Relaxed structures from a DFT study of Mg on Zr's site in ZrO2 (P21/c)

They can include metastable forms and reference structures, such as a clean host or a free molecule. Learned potentials proposed many of the starting structures, and made any amorphous part.

A periodic cell (MgO96Zr47, charge +1, atomic moments summing to 0.9 μB), relaxed in r2SCAN:
144
Lattice="-4.2916 10.4506 -5.2504 -4.2916 -10.4506 -5.2504 -6.8758 0 10.5295" pbc="T T T"
Mg -8.091 0.125 -8.931
O -8.836 -1.376 -7.756
O -6.949 0.825 -7.119
O -6.943 -4.383 -7.042
Zr -10.364 -0.215 -6.775
Zr -8.12 -2.816 -6.376
Zr -8.113 2.351 -6.386
O -6.361 -1.733 -6.168
O -6.371 3.465 -6.069
O -4.481 -9.146 -5.373
O -4.54 -3.964 -5.386
O -4.512 6.475 -5.353
O -9.687 1.259 -5.347
O -4.529 1.273 -5.336
O -9.202 -1.27 -5.139
O -7.344 1.717 -4.458
O -7.357 -3.459 -4.445
O -7.373 6.939 -4.448
Zr -5.624 -2.398 -4.171
Zr -5.612 -7.651 -4.144
Zr -10.766 -2.387 -4.148
Zr -5.641 2.843 -4.137
Zr -5.649 8.054 -4.15
Zr -8.522 -5.005 -3.738
Zr -3.385 -5.027 -3.734
Zr -8.535 0.211 -3.736
Zr -3.374 0.212 -3.703
Zr -8.557 5.435 -3.724
Zr -3.393 5.45 -3.718
O -6.795 -6.097 -3.458
O -6.793 -0.867 -3.471
O -11.971 -0.883 -3.403
O -6.825 4.344 -3.431
O -4.955 -3.885 -2.761
O -5.067 -9.085 -2.701
O -10.105 -3.881 -2.73
O -10.11 1.334 -2.729
O -4.959 1.35 -2.732
O -4.971 6.553 -2.741
O -4.463 -6.576 -2.519
O -9.63 -1.343 -2.515
O -4.483 -1.348 -2.522
O -9.645 3.868 -2.495
O -4.475 3.893 -2.517
O -7.775 -4.36 -1.819
O -2.623 -4.362 -1.83
O -12.935 0.902 -1.795
O -7.777 0.867 -1.811
O -2.637 0.867 -1.797
O -7.798 6.099 -1.801
Zr -6.047 -5.463 -1.531
Zr -11.199 -0.199 -1.519
Zr -6.04 -0.215 -1.531
Zr -6.056 5.019 -1.519
Zr -8.93 -2.824 -1.127
Zr -3.827 -2.842 -1.109
Zr -8.941 2.386 -1.108
Zr -3.82 2.398 -1.099
Zr -8.981 7.619 -1.095
O -7.25 -6.961 -0.803
O -7.229 -1.746 -0.828
O -2.128 -1.741 -0.83
O -7.23 3.48 -0.808
O -2.069 3.467 -0.843
O -7.264 8.718 -0.797
O -12.416 -1.685 -0.728
O -12.419 3.454 -0.7
O -5.414 -3.968 -0.116
O -10.551 -3.942 -0.1
O -10.525 1.286 -0.095
O -5.404 1.27 -0.111
O -10.554 6.497 -0.09
O -5.396 6.501 -0.113
O -10.064 -6.474 0.119
O -4.91 -6.509 0.113
O -10.037 -1.27 0.099
O -4.924 -1.273 0.114
O -10.017 3.993 0.135
O -4.908 3.962 0.112
O -8.219 -8.72 0.821
O -8.224 -3.501 0.811
O -13.11 1.46 0.848
O -8.231 1.749 0.846
O -3.078 1.744 0.815
O -8.217 6.989 0.834
O -13.412 -3.324 0.961
Zr -11.546 -2.527 1.02
Zr -6.475 -7.639 1.101
Zr -6.487 -2.404 1.106
Zr -6.482 2.836 1.11
O -12.969 0.152 1.154
Zr -11.473 2.916 1.15
Zr -9.363 -5.033 1.548
Zr -9.412 0.223 1.533
Zr -4.262 0.22 1.523
Zr -9.381 5.509 1.572
O -7.722 -0.905 1.823
O -2.548 -0.875 1.805
O -7.669 4.377 1.827
O -7.682 -6.142 1.866
O -12.833 4.264 1.854
O -10.938 -3.906 2.522
O -5.847 -3.899 2.522
O -5.856 1.339 2.514
O -10.99 6.589 2.545
O -10.802 -1.313 2.646
O -10.973 1.399 2.564
O -10.499 -6.594 2.748
O -5.373 -1.355 2.74
O -5.339 3.878 2.735
O -10.448 3.928 2.776
O -10.492 9.121 2.766
O -8.651 -4.362 3.473
O -8.692 0.834 3.47
O -3.535 0.857 3.45
O -8.638 6.147 3.509
Zr -12.089 -5.451 3.749
Zr -6.931 -0.222 3.737
Zr -6.915 5.004 3.715
Zr -6.929 -5.459 3.759
Zr -12.104 -0.096 3.829
Zr -12.077 4.998 3.767
Zr -9.889 -8.056 4.112
Zr -9.866 -2.829 4.165
Zr -9.815 2.409 4.19
Zr -4.684 2.388 4.152
Zr -9.884 7.681 4.208
O -8.15 -1.736 4.439
O -8.083 3.469 4.428
O -6.265 1.272 5.144
O -10.896 -6.514 5.387
O -10.923 -1.259 5.377
O -5.806 -1.268 5.375
O -10.925 3.95 5.397
O -11.013 9.158 5.373
O -9.09 -3.503 6.06
O -9.08 1.754 6.099
Zr -7.366 -2.393 6.369
Zr -7.344 2.833 6.355
Zr -5.112 0.214 6.784
O -8.503 4.405 7.039
O -8.531 -0.877 7.093
O -6.69 1.34 7.765
Zr -7.774 -0.22 9.036

A periodic cell (MgO48Zr23), relaxed in r2SCAN:
72
Lattice="6.0144 -5.2253 -5.2696 6.0144 5.2253 -5.2696 3.4302 0 10.5104" pbc="T T T"
O 8.488 0.832 -7.045
Zr 10.27 -0.182 -6.808
Zr 7.354 2.419 -6.348
O 9.082 -1.804 -5.96
O 10.958 1.258 -5.363
O 6.281 -1.221 -5.191
O 6.211 3.984 -5.161
O 11.458 -1.244 -5.124
O 7.029 -3.726 -4.663
O 8.125 1.728 -4.448
Zr 9.851 2.862 -4.16
Zr 4.737 -2.383 -4.1
Zr 10.018 -2.305 -4.143
Zr 6.938 0.214 -3.765
Zr 12.123 0.28 -3.729
O 8.646 -0.981 -3.434
O 5.371 1.304 -2.764
O 5.209 -3.894 -2.685
O 10.541 1.356 -2.743
O 5.86 -1.347 -2.531
O 11.03 -1.306 -2.527
O 5.767 3.817 -2.466
O 7.722 -4.283 -1.901
O 7.714 0.884 -1.852
O 2.544 0.905 -1.815
O 12.929 0.939 -1.837
Zr 4.258 -0.223 -1.531
Zr 9.418 -0.216 -1.535
Zr 6.497 -2.881 -1.168
Zr 6.508 2.363 -1.129
O 3.087 -1.754 -0.831
O 8.218 -1.706 -0.824
O 8.203 3.51 -0.829
O 4.89 1.295 -0.117
O 10.085 1.283 -0.134
O 5.408 -1.253 0.095
O 10.558 -1.251 0.087
O 7.284 -3.502 0.761
O 7.25 1.722 0.786
O 12.433 1.734 0.805
Zr 8.974 -2.376 1.048
Zr 8.986 2.825 1.07
Zr 6.066 0.2 1.513
Zr 11.223 0.249 1.507
O 2.716 -0.869 1.8
O 7.779 -0.89 1.818
Mg 0.898 -0.109 1.777
O 7.793 4.316 1.836
O 12.882 -0.931 1.853
O 9.674 -3.873 2.439
O 4.492 1.388 2.483
O 9.635 1.364 2.494
O 10.102 -1.306 2.684
O 10.146 3.884 2.714
O 5.021 -1.324 2.753
O 6.819 0.899 3.423
Zr 3.37 -0.207 3.682
Zr 8.536 -0.193 3.73
Zr 8.573 4.934 3.705
Zr 10.817 -2.746 3.974
Zr 5.667 -2.805 4.166
Zr 5.636 2.389 4.162
O 7.366 -1.694 4.481
O 7.326 3.522 4.456
O 9.2 -3.796 5.019
O 4.072 1.275 5.108
O 9.204 1.297 5.131
O 4.535 -1.267 5.363
O 6.403 1.725 6.054
Zr 8.135 2.852 6.358
Zr 5.216 0.213 6.748
O 6.942 -0.886 7.083

A periodic cell (MgO48Zr23, charge +1, net moment 1 μB), relaxed in HSE06:
72
Lattice="6.0144 -5.2253 -5.2696 6.0144 5.2253 -5.2696 3.4302 0 10.5104" pbc="T T T"
O 8.497 0.868 -7.044
Zr 10.208 -0.258 -6.805
Zr 7.323 2.424 -6.325
O 9.035 -1.779 -5.97
O 10.938 1.252 -5.363
O 11.45 -1.248 -5.152
O 6.168 3.899 -5.151
O 6.259 -1.31 -5.145
O 8.375 -3.758 -4.441
O 8.104 1.819 -4.362
Zr 9.953 2.672 -4.278
Zr 10.015 -2.312 -4.144
Mg 6.495 -5.124 -3.67
Zr 6.937 0.183 -3.734
Zr 12.161 0.219 -3.704
O 8.667 -0.942 -3.438
O 5.375 1.283 -2.761
O 5.223 -3.879 -2.695
O 10.563 1.317 -2.75
O 5.857 -1.369 -2.541
O 11.028 -1.321 -2.512
O 5.73 3.807 -2.49
O 7.672 -4.4 -1.876
O 7.696 0.84 -1.831
O 2.546 0.899 -1.816
O 12.882 0.917 -1.837
Zr 4.274 -0.236 -1.533
Zr 9.412 -0.24 -1.531
Zr 14.587 -0.229 -1.504
Zr 6.524 -2.887 -1.169
Zr 6.523 2.372 -1.14
O 8.231 3.502 -0.895
O 8.24 -1.771 -0.838
O 3.052 -1.712 -0.73
O 4.953 1.272 -0.12
O 10.07 1.273 -0.14
O 5.425 -1.289 0.08
O 10.524 -1.264 0.125
O 7.262 -3.512 0.76
O 7.252 1.737 0.789
O 12.39 1.701 0.759
Zr 8.951 -2.387 1.084
O 2.481 0.2 1.117
Zr 8.979 2.818 1.081
Zr 6.05 0.223 1.505
Zr 11.202 0.23 1.53
O 7.733 -0.911 1.822
O 12.88 -0.927 1.849
O 7.824 4.33 1.834
O 9.661 -3.887 2.488
O 9.623 1.345 2.491
O 4.505 1.387 2.534
O 4.647 -1.313 2.627
O 10.069 -1.357 2.741
O 10.129 3.876 2.76
O 6.802 0.869 3.41
Zr 8.513 -0.222 3.731
Zr 3.372 -0.105 3.821
Zr 10.721 -2.829 4.077
Zr 5.613 -2.836 4.164
Zr 5.657 2.396 4.177
O 7.304 -1.701 4.461
O 7.314 3.513 4.466
O 9.258 -3.922 5.117
O 9.237 1.229 5.141
O 4.061 1.27 5.166
O 4.531 -1.266 5.377
O 6.402 1.678 6.04
Zr 8.12 -2.433 6.358
Zr 8.105 2.8 6.362
Zr 5.226 0.194 6.816
O 6.92 -0.935 7.127

A periodic cell (MgO48Zr23), relaxed in HSE06:
72
Lattice="6.0144 -5.2253 -5.2696 6.0144 5.2253 -5.2696 3.4302 0 10.5104" pbc="T T T"
O 8.509 0.85 -7.089
Zr 10.234 -0.237 -6.788
Zr 7.328 2.404 -6.368
O 8.988 -1.856 -5.925
O 10.932 1.264 -5.389
O 6.279 -1.286 -5.16
O 6.195 3.904 -5.19
O 11.367 -1.268 -5.133
O 8.098 1.72 -4.496
Zr 4.747 -2.452 -4.151
Zr 9.792 2.845 -4.17
Zr 9.865 -2.366 -4.077
Zr 6.918 0.23 -3.756
Zr 12.091 0.236 -3.768
O 8.026 -3.541 -3.632
O 8.664 -0.835 -3.431
O 5.343 1.328 -2.765
O 10.541 1.358 -2.771
O 5.315 -3.9 -2.677
O 5.811 -1.324 -2.543
O 10.962 -1.334 -2.515
O 5.753 3.852 -2.484
O 7.952 -3.966 -2.224
O 7.7 0.964 -1.879
O 12.911 0.976 -1.944
O 2.488 0.888 -1.793
Zr 4.208 -0.209 -1.549
Zr 9.382 -0.185 -1.541
Zr 14.582 -0.22 -1.541
Zr 6.403 -2.799 -1.159
Zr 6.466 2.403 -1.126
O 3.048 -1.735 -0.81
O 8.141 -1.633 -0.806
O 8.141 3.636 -0.778
O 10.098 1.291 -0.152
O 4.905 1.273 -0.125
O 5.381 -1.285 0.085
O 10.505 -1.269 0.099
O 7.342 -3.669 0.539
O 7.285 1.695 0.736
O 12.467 1.653 0.747
Zr 8.945 -2.403 0.997
Zr 8.961 2.861 1.073
Mg 0.824 -0.017 1.538
Zr 6.092 0.221 1.483
Zr 11.213 0.227 1.507
O 7.733 -0.973 1.833
O 2.637 -0.955 1.881
O 12.855 -0.968 1.893
O 7.738 4.277 1.875
O 9.646 -3.884 2.407
O 4.582 1.343 2.483
O 9.645 1.349 2.468
O 10.069 -1.345 2.699
O 10.102 3.893 2.714
O 4.993 -1.327 2.753
O 6.875 0.926 3.377
Zr 3.441 -0.261 3.65
Zr 8.52 -0.222 3.719
Zr 10.687 -2.786 4.013
Zr 5.668 -2.841 4.149
Zr 5.655 2.388 4.152
O 7.353 -1.702 4.489
O 7.283 3.589 4.502
O 9.298 -3.9 5.056
O 9.2 1.248 5.116
O 4.086 1.265 5.073
O 4.529 -1.282 5.359
O 6.406 1.693 6.027
Zr 8.11 2.853 6.352
Zr 5.217 0.201 6.752
O 6.909 -0.925 7.088

A periodic cell (MgO48Zr23, charge -2), relaxed in HSE06:
72
Lattice="6.0144 -5.2253 -5.2696 6.0144 5.2253 -5.2696 3.4302 0 10.5104" pbc="T T T"
O 8.521 0.877 -7.089
Zr 10.295 -0.204 -6.83
Zr 7.335 2.42 -6.357
Zr 7.359 -2.87 -6.335
O 9.075 -1.723 -6.091
O 10.948 1.253 -5.387
O 6.226 3.952 -5.185
O 6.248 -1.255 -5.142
O 11.399 -1.273 -5.146
O 8.093 -3.47 -4.488
O 8.098 1.735 -4.465
Zr 9.765 -2.418 -4.196
Zr 9.816 2.868 -4.159
Zr 6.915 0.224 -3.744
Zr 12.059 0.216 -3.743
O 8.642 -0.864 -3.443
O 5.352 1.325 -2.773
O 10.491 1.353 -2.76
O 5.311 -3.877 -2.731
O 5.839 -1.351 -2.518
O 10.956 -1.335 -2.509
O 5.772 3.834 -2.495
O 7.702 -4.326 -1.782
O 2.543 0.87 -1.849
O 7.672 0.886 -1.832
O 12.814 0.879 -1.842
Zr 4.254 -0.239 -1.55
Zr 9.392 -0.22 -1.538
Zr 14.576 -0.2 -1.527
Zr 6.497 -2.882 -1.138
Zr 6.468 2.404 -1.118
O 3.068 -1.744 -0.821
O 8.214 -1.725 -0.811
O 8.204 3.483 -0.808
O 4.921 1.263 -0.145
O 10.066 1.27 -0.133
O 5.383 -1.262 0.11
O 10.535 -1.262 0.116
O 7.239 -3.484 0.82
O 7.242 1.732 0.8
O 12.386 1.738 0.791
Zr 8.97 -2.399 1.086
Zr 8.96 2.848 1.086
Zr 6.055 0.22 1.516
Zr 11.208 0.228 1.528
Mg 0.966 0.18 1.579
O 2.679 -0.904 1.839
O 7.787 -0.874 1.809
O 12.914 -0.877 1.793
O 7.774 4.346 1.818
O 9.664 -3.897 2.462
O 4.505 1.347 2.489
O 9.63 1.357 2.496
O 10.092 -1.351 2.742
O 5.004 -1.343 2.75
O 10.114 3.887 2.719
O 6.826 0.892 3.42
Zr 3.343 -0.216 3.685
Zr 8.538 -0.231 3.725
Zr 5.633 2.396 4.148
Zr 5.633 -2.827 4.153
O 7.339 -1.718 4.442
O 7.329 3.519 4.442
O 9.134 -3.886 5.037
O 4.077 1.28 5.122
O 9.208 1.267 5.119
O 4.515 -1.266 5.369
O 6.409 1.732 6.041
Zr 8.146 2.883 6.341
Zr 8.157 -2.458 6.353
Zr 5.227 0.221 6.759
O 6.937 -0.902 7.064

A periodic cell (MgO48Zr23, charge -1, net moment 1 μB), relaxed in HSE06:
72
Lattice="6.0144 -5.2253 -5.2696 6.0144 5.2253 -5.2696 3.4302 0 10.5104" pbc="T T T"
O 8.516 0.881 -7.097
Zr 10.27 -0.202 -6.83
Zr 7.333 2.416 -6.356
O 9.065 -1.731 -6.042
O 10.954 1.254 -5.397
O 6.217 3.95 -5.165
O 6.279 -1.279 -5.146
O 11.423 -1.262 -5.142
O 8.124 -3.602 -4.475
O 8.112 1.705 -4.469
Zr 9.917 -2.344 -4.176
Zr 9.82 2.859 -4.164
Zr 6.912 0.213 -3.75
Zr 12.092 0.251 -3.74
O 8.611 -0.974 -3.432
O 5.358 1.315 -2.769
O 10.497 1.347 -2.766
O 5.303 -3.89 -2.747
O 5.829 -1.354 -2.524
O 10.978 -1.32 -2.523
O 5.76 3.821 -2.483
O 7.691 0.883 -1.856
O 7.709 -4.304 -1.831
O 2.522 0.885 -1.778
O 12.833 0.906 -1.848
Zr 4.252 -0.241 -1.541
Zr 9.4 -0.221 -1.536
Zr 14.584 -0.198 -1.517
Zr 6.488 -2.877 -1.154
Zr 6.488 2.385 -1.128
O 3.063 -1.749 -0.815
O 8.206 -1.709 -0.809
O 8.199 3.497 -0.812
O 4.902 1.279 -0.136
O 10.066 1.277 -0.139
O 5.381 -1.254 0.105
O 10.538 -1.253 0.098
O 7.254 -3.481 0.792
O 7.24 1.733 0.789
O 12.394 1.737 0.782
Zr 8.968 -2.384 1.06
Zr 8.959 2.852 1.09
Zr 6.056 0.216 1.515
Zr 11.206 0.243 1.517
Mg 0.906 0.055 1.65
O 2.669 -0.911 1.835
O 7.782 -0.873 1.814
O 12.898 -0.892 1.81
O 7.781 4.352 1.828
O 9.671 -3.879 2.444
O 4.513 1.37 2.485
O 9.629 1.362 2.492
O 4.997 -1.334 2.748
O 10.088 -1.335 2.72
O 10.115 3.895 2.732
O 6.829 0.9 3.417
Zr 3.349 -0.207 3.683
Zr 8.526 -0.218 3.725
Zr 10.738 -2.817 4.082
Zr 5.63 -2.814 4.152
Zr 5.64 2.393 4.16
O 7.335 -1.698 4.456
O 7.329 3.528 4.455
O 9.164 -3.852 5.015
O 4.077 1.283 5.114
O 9.206 1.259 5.127
O 4.511 -1.261 5.376
O 6.396 1.727 6.057
Zr 8.13 2.87 6.348
Zr 8.151 -2.452 6.352
Zr 5.215 0.207 6.762
O 6.926 -0.892 7.082

A periodic cell (MgO48Zr23, charge +2), relaxed in HSE06:
72
Lattice="6.0144 -5.2253 -5.2696 6.0144 5.2253 -5.2696 3.4302 0 10.5104" pbc="T T T"
O 8.516 0.85 -7.094
Zr 10.224 -0.257 -6.812
Zr 7.316 2.385 -6.374
O 9.021 -1.862 -5.926
O 10.82 1.275 -5.318
O 6.292 -1.319 -5.156
O 11.442 -1.228 -5.184
O 6.162 3.85 -5.218
O 8.039 1.759 -4.416
Zr 4.745 -2.465 -4.157
Zr 10.044 -2.331 -4.165
Zr 9.685 2.901 -4.128
Zr 6.896 0.187 -3.76
Zr 12.1 0.259 -3.745
O 8.687 -0.897 -3.454
O 8.004 -3.138 -3.373
O 5.355 1.288 -2.777
O 10.514 1.357 -2.732
O 5.411 -3.962 -2.625
O 5.771 -1.352 -2.536
O 11.021 -1.309 -2.548
O 5.742 3.806 -2.519
O 8.064 -3.443 -2.152
O 12.934 0.988 -1.953
O 2.497 0.896 -1.812
O 7.696 0.858 -1.844
Zr 4.186 -0.193 -1.564
Zr 9.435 -0.176 -1.58
Zr 14.583 -0.245 -1.549
Zr 6.511 2.389 -1.169
Zr 6.197 -2.776 -1.046
O 8.155 -1.82 -0.964
O 3.022 -1.724 -0.769
O 8.192 3.599 -0.828
O 4.917 1.301 -0.143
O 10.119 1.263 -0.136
O 5.326 -1.256 0.107
O 10.452 -1.3 0.063
O 7.31 -3.674 0.508
O 12.505 1.61 0.741
O 7.268 1.722 0.736
Zr 8.957 -2.47 1.018
Zr 8.962 2.845 1.076
Mg 0.693 -0.086 1.464
Zr 6.106 0.235 1.476
Zr 11.204 0.205 1.502
O 7.739 -0.987 1.732
O 12.842 -0.999 1.891
O 2.583 -0.714 1.902
O 7.762 4.291 1.859
O 9.64 -3.895 2.42
O 9.64 1.335 2.466
O 4.573 1.364 2.47
O 10.059 -1.358 2.683
O 4.96 -1.345 2.747
O 10.107 3.876 2.716
O 6.859 0.886 3.364
Zr 3.516 -0.275 3.699
Zr 8.524 -0.233 3.702
Zr 10.709 -2.78 4.004
Zr 5.663 2.385 4.145
Zr 5.677 -2.86 4.168
O 7.381 -1.73 4.483
O 7.263 3.579 4.49
O 9.426 -3.954 5.137
O 4.071 1.235 5.078
O 9.2 1.2 5.104
O 4.552 -1.304 5.358
O 6.391 1.665 6.006
Zr 8.089 2.804 6.342
Zr 5.218 0.172 6.758
O 6.897 -0.957 7.091

A periodic cell (MgO48Zr23, charge +1, net moment 1 μB), relaxed in DD-RSH-CAM:
72
Lattice="6.0144 -5.2253 -5.2696 6.0144 5.2253 -5.2696 3.4302 0 10.5104" pbc="T T T"
O 8.511 0.884 -7.067
Zr 10.209 -0.259 -6.809
Zr 7.329 2.421 -6.323
O 9.029 -1.754 -5.959
O 10.956 1.259 -5.374
O 6.243 -1.311 -5.136
O 11.439 -1.247 -5.139
O 6.156 3.893 -5.14
O 8.369 -3.72 -4.475
O 8.12 1.787 -4.394
Zr 9.957 2.662 -4.282
Zr 10.007 -2.305 -4.14
Mg 6.474 -5.131 -3.674
Zr 6.937 0.181 -3.734
Zr 12.171 0.217 -3.704
O 8.66 -0.951 -3.417
O 5.387 1.28 -2.769
O 10.587 1.316 -2.759
O 5.24 -3.887 -2.707
O 5.845 -1.368 -2.531
O 11.013 -1.319 -2.5
O 5.723 3.806 -2.485
O 7.687 -4.393 -1.893
O 7.71 0.864 -1.855
O 12.898 0.934 -1.856
O 2.559 0.913 -1.833
Zr 4.27 -0.24 -1.532
Zr 9.403 -0.239 -1.528
Zr 14.585 -0.235 -1.496
Zr 6.536 -2.894 -1.18
Zr 6.525 2.369 -1.141
O 8.217 3.519 -0.868
O 8.226 -1.752 -0.815
O 3.04 -1.692 -0.701
O 4.966 1.272 -0.128
O 10.083 1.273 -0.149
O 5.417 -1.296 0.086
O 10.509 -1.266 0.134
O 7.283 -3.539 0.738
O 12.404 1.682 0.74
O 7.267 1.712 0.765
Zr 8.947 -2.385 1.089
O 2.442 0.264 1.1
Zr 8.976 2.814 1.084
Zr 6.053 0.228 1.499
Zr 11.206 0.227 1.526
O 7.711 -0.938 1.849
O 12.868 -0.944 1.869
O 7.81 4.302 1.862
O 9.679 -3.887 2.48
O 9.637 1.341 2.48
O 4.519 1.385 2.521
O 4.614 -1.313 2.628
O 10.055 -1.358 2.753
O 10.118 3.878 2.771
O 6.818 0.888 3.388
Zr 8.507 -0.229 3.734
Zr 3.367 -0.106 3.832
Zr 10.728 -2.83 4.079
Zr 5.619 -2.846 4.171
Zr 5.663 2.392 4.173
O 7.286 -1.684 4.487
O 7.298 3.531 4.493
O 9.27 -3.926 5.112
O 9.25 1.227 5.13
O 4.077 1.273 5.158
O 4.514 -1.266 5.391
O 6.417 1.656 6.02
Zr 8.122 -2.435 6.363
Zr 8.099 2.8 6.365
Zr 5.234 0.194 6.822
O 6.91 -0.958 7.151

A periodic cell (MgO48Zr23), relaxed in DD-RSH-CAM:
72
Lattice="6.0144 -5.2253 -5.2696 6.0144 5.2253 -5.2696 3.4302 0 10.5104" pbc="T T T"
O 8.531 0.877 -7.118
Zr 10.233 -0.237 -6.788
Zr 7.333 2.403 -6.37
O 8.981 -1.846 -5.91
O 10.949 1.267 -5.402
O 6.258 -1.286 -5.151
O 6.176 3.9 -5.177
O 11.353 -1.265 -5.121
O 8.116 1.693 -4.523
Zr 4.741 -2.45 -4.151
Zr 9.786 2.846 -4.166
Zr 9.86 -2.362 -4.071
Zr 6.922 0.232 -3.759
Zr 12.099 0.241 -3.775
O 8.047 -3.58 -3.648
O 8.644 -0.861 -3.4
O 5.36 1.325 -2.779
O 10.557 1.354 -2.786
O 5.337 -3.898 -2.685
O 5.796 -1.324 -2.535
O 10.945 -1.334 -2.505
O 5.732 3.846 -2.471
O 7.968 -3.948 -2.238
O 12.924 0.995 -1.969
O 7.713 0.981 -1.902
O 2.503 0.91 -1.815
Zr 4.204 -0.211 -1.547
Zr 9.376 -0.186 -1.537
Zr 14.574 -0.222 -1.536
Zr 6.407 -2.797 -1.163
Zr 6.474 2.399 -1.129
O 3.03 -1.708 -0.781
O 8.127 -1.617 -0.781
O 8.135 3.642 -0.756
O 10.117 1.291 -0.166
O 4.926 1.272 -0.138
O 5.367 -1.291 0.093
O 10.488 -1.27 0.112
O 7.35 -3.674 0.522
O 12.482 1.634 0.72
O 7.3 1.678 0.714
Zr 8.938 -2.398 1
Zr 8.958 2.863 1.078
Mg 0.824 -0.024 1.546
Zr 6.097 0.221 1.479
Zr 11.22 0.231 1.503
O 2.617 -0.985 1.916
O 7.722 -0.986 1.855
O 12.842 -0.984 1.913
O 7.727 4.263 1.895
O 9.664 -3.878 2.394
O 4.598 1.342 2.472
O 9.664 1.35 2.456
O 10.054 -1.339 2.714
O 10.084 3.898 2.728
O 4.977 -1.325 2.765
O 6.89 0.946 3.352
Zr 3.433 -0.262 3.655
Zr 8.51 -0.222 3.722
Zr 10.691 -2.782 4.007
Zr 5.673 -2.842 4.142
Zr 5.659 2.385 4.147
O 7.335 -1.681 4.51
O 7.268 3.606 4.524
O 9.307 -3.893 5.037
O 9.218 1.249 5.102
O 4.101 1.268 5.062
O 4.513 -1.28 5.372
O 6.421 1.67 6.001
Zr 8.1 2.852 6.355
Zr 5.221 0.205 6.752
O 6.896 -0.943 7.112

A periodic cell (MgO48Zr23, charge -2), relaxed in DD-RSH-CAM:
72
Lattice="6.0144 -5.2253 -5.2696 6.0144 5.2253 -5.2696 3.4302 0 10.5104" pbc="T T T"
O 8.538 0.907 -7.12
Zr 10.291 -0.203 -6.832
Zr 7.341 2.416 -6.358
Zr 7.367 -2.872 -6.336
O 9.058 -1.69 -6.062
O 10.968 1.255 -5.402
O 6.208 3.946 -5.173
O 6.229 -1.257 -5.125
O 11.382 -1.276 -5.132
O 8.114 -3.492 -4.519
O 8.116 1.705 -4.494
Zr 9.76 -2.414 -4.196
Zr 9.808 2.868 -4.156
Zr 6.922 0.226 -3.745
Zr 12.067 0.219 -3.745
O 8.623 -0.894 -3.414
O 5.37 1.322 -2.787
O 10.51 1.349 -2.775
O 5.327 -3.879 -2.744
O 5.82 -1.347 -2.502
O 10.939 -1.332 -2.493
O 5.75 3.827 -2.478
O 2.561 0.898 -1.878
O 7.691 0.915 -1.861
O 12.832 0.909 -1.872
O 7.725 -4.295 -1.813
Zr 4.246 -0.243 -1.548
Zr 9.385 -0.223 -1.536
Zr 14.568 -0.201 -1.523
Zr 6.506 -2.887 -1.144
Zr 6.476 2.401 -1.117
O 3.05 -1.717 -0.792
O 8.196 -1.696 -0.781
O 8.185 3.513 -0.778
O 4.94 1.264 -0.159
O 10.084 1.274 -0.148
O 5.363 -1.264 0.127
O 10.517 -1.264 0.13
O 7.258 -3.513 0.79
O 7.261 1.702 0.772
O 12.403 1.709 0.761
Zr 8.963 -2.396 1.087
Zr 8.953 2.85 1.088
Zr 6.062 0.222 1.516
Zr 11.216 0.23 1.526
Mg 0.973 0.186 1.579
O 7.768 -0.904 1.84
O 12.896 -0.904 1.822
O 7.757 4.318 1.849
O 2.66 -0.935 1.868
O 9.682 -3.9 2.446
O 4.523 1.345 2.474
O 9.649 1.353 2.48
O 10.095 3.889 2.735
O 4.984 -1.339 2.764
O 10.073 -1.346 2.755
O 6.844 0.919 3.391
Zr 3.334 -0.217 3.686
Zr 8.53 -0.235 3.728
Zr 5.641 2.393 4.147
Zr 5.639 -2.827 4.151
O 7.321 -1.69 4.473
O 7.309 3.548 4.472
O 9.147 -3.876 5.016
O 4.096 1.283 5.107
O 9.227 1.268 5.104
O 4.497 -1.269 5.385
O 6.426 1.703 6.012
Zr 8.138 2.885 6.341
Zr 8.152 -2.459 6.356
Zr 5.233 0.223 6.759
O 6.919 -0.932 7.094

A periodic cell (MgO48Zr23, charge -1, net moment 1 μB), relaxed in DD-RSH-CAM:
72
Lattice="6.0144 -5.2253 -5.2696 6.0144 5.2253 -5.2696 3.4302 0 10.5104" pbc="T T T"
O 8.531 0.909 -7.129
Zr 10.26 -0.203 -6.827
Zr 7.337 2.415 -6.356
O 9.051 -1.705 -6.013
O 10.976 1.253 -5.413
O 6.193 3.943 -5.152
O 6.261 -1.281 -5.136
O 11.41 -1.261 -5.123
O 8.136 -3.624 -4.488
O 8.13 1.679 -4.502
Zr 9.917 -2.333 -4.173
Zr 9.813 2.861 -4.163
Zr 6.924 0.214 -3.756
Zr 12.103 0.259 -3.74
O 8.606 -0.987 -3.406
O 5.317 -3.896 -2.759
O 5.38 1.305 -2.785
O 10.52 1.349 -2.782
O 5.814 -1.357 -2.515
O 10.963 -1.319 -2.515
O 5.734 3.815 -2.465
O 7.727 -4.279 -1.856
O 7.713 0.909 -1.885
O 12.854 0.939 -1.878
O 2.537 0.91 -1.807
Zr 4.244 -0.243 -1.54
Zr 9.399 -0.22 -1.536
Zr 14.573 -0.202 -1.512
Zr 6.499 -2.882 -1.158
Zr 6.495 2.377 -1.131
O 3.044 -1.721 -0.788
O 8.19 -1.679 -0.785
O 8.177 3.526 -0.78
O 10.085 1.282 -0.154
O 4.919 1.286 -0.149
O 5.359 -1.252 0.119
O 10.518 -1.255 0.112
O 7.277 -3.511 0.761
O 7.257 1.702 0.759
O 12.415 1.707 0.752
Zr 8.96 -2.379 1.059
Zr 8.95 2.856 1.092
Zr 6.06 0.216 1.512
Zr 11.212 0.247 1.51
Mg 0.908 0.037 1.667
O 7.761 -0.903 1.843
O 12.881 -0.916 1.838
O 2.652 -0.954 1.875
O 7.764 4.325 1.859
O 9.69 -3.874 2.431
O 4.53 1.371 2.469
O 9.647 1.361 2.476
O 10.073 -1.333 2.736
O 10.095 3.9 2.749
O 4.98 -1.327 2.766
O 6.844 0.929 3.388
Zr 3.339 -0.211 3.686
Zr 8.515 -0.217 3.724
Zr 10.746 -2.816 4.075
Zr 5.637 -2.816 4.151
Zr 5.644 2.392 4.158
O 7.32 -1.67 4.484
O 7.305 3.557 4.488
O 9.178 -3.841 4.991
O 4.094 1.286 5.099
O 9.224 1.258 5.109
O 4.495 -1.264 5.396
O 6.414 1.697 6.025
Zr 8.147 -2.454 6.352
Zr 8.122 2.867 6.352
Zr 5.222 0.211 6.763
O 6.91 -0.921 7.109
